Relaxed structures: Ga2AlSb3

One point defect at a time was put into Ga2AlSb3: Ga vacancy (site 1 of 2); Al interstitial. The perfect cell has 24 atoms. Its lattice was held, and the atoms relaxed.

A neutral Ga vacancy (site 1 of 2) in Ga2AlSb3 (P3m1), 24-atom cell, relaxed in PBE (VASP):
{"group": "P3m1", "cell": {"a": 8.801, "c": 10.766}, "sites": [["Al", "1c", "2/3", "1/3", 0.9989], ["Al", "3d", 0.1613, 0.3227, 0.006], ["Ga", "1b", "1/3", "2/3", 0.6696], ["Ga", "3d", 0.3316, 0.1658, 0.6576], ["Ga", "3d", 0.5034, 0.0068, 0.3375], ["Sb", "1a", 0, 0, 0.111], ["Sb", "1b", "1/3", "2/3", 0.4153], ["Sb", "1c", "2/3", "1/3", 0.744], ["Sb", "3d", 0.0013, 0.5007, 0.0835], ["Sb", "3d", 0.1648, 0.3296, 0.7506], ["Sb", "3d", 0.3036, 0.1518, 0.4072]]}

A neutral Al interstitial in Ga2AlSb3 (P3m1), 24-atom cell, relaxed in PBE (VASP):
25
Lattice="8.8006 0 0 -4.4003 7.6215 0 0 0 10.7659" pbc="T T T"
Al 0.118 0.04 0.045
Al 4.481 0.047 0.039
Al -2.106 3.893 0.045
Al 2.291 3.863 0.111
Sb 6.699 1.327 0.835
Sb 2.299 1.318 0.945
Sb 0.091 5.143 0.945
Sb 4.495 5.136 0.947
Ga 6.706 1.331 3.507
Ga 2.303 1.304 3.626
Ga 4.514 5.147 3.631
Ga 0.08 5.153 3.626
Sb 0.127 2.614 4.487
Sb 4.472 2.61 4.502
Sb -2.103 6.407 4.515
Sb 2.297 6.379 4.502
Ga 6.645 1.296 6.285
Al 0.085 2.589 7.216
Ga -2.104 6.407 7.175
Ga 4.415 2.643 7.253
Ga 2.297 6.313 7.253
Sb 0.127 0.02 8.128
Sb 4.459 0.034 8.12
Sb -2.119 3.911 8.128
Sb 2.236 3.831 8.2
